Relaxed structures: Mg3Zn2O5

One point defect at a time was put into Mg3Zn2O5: Zn-on-Mg antisite (site 1 of 2); Mg vacancy (site 2 of 2); Zn vacancy. The perfect cell has 40 atoms. Its lattice was held, and the atoms relaxed.

A neutral Zn-on-Mg antisite (site 1 of 2) in Mg3Zn2O5 (R-3m), 40-atom cell, relaxed in PBEsol (VASP):
{"group": "R-3m", "cell": {"a": 6.002, "c": 36.545}, "sites": [["Mg", "6c", 0, 0, 0.1998], ["Mg", "9e", 0, 0.5, 0], ["Mg", "18h", 0.0003, 0.5002, 0.8002], ["O", "3b", 0, 0, 0.5], ["O", "6c", 0, 0, 0.1011], ["O", "6c", 0, 0, 0.301], ["O", "9d", 0, 0.5, 0.5], ["O", "18h", 0.0004, 0.5002, 0.8987], ["O", "18h", 0.0032, 0.5016, 0.3004], ["Zn", "3a", 0, 0, 0], ["Zn", "6c", 0, 0, 0.4008], ["Zn", "18h", 0.0001, 0.5, 0.5999]]}
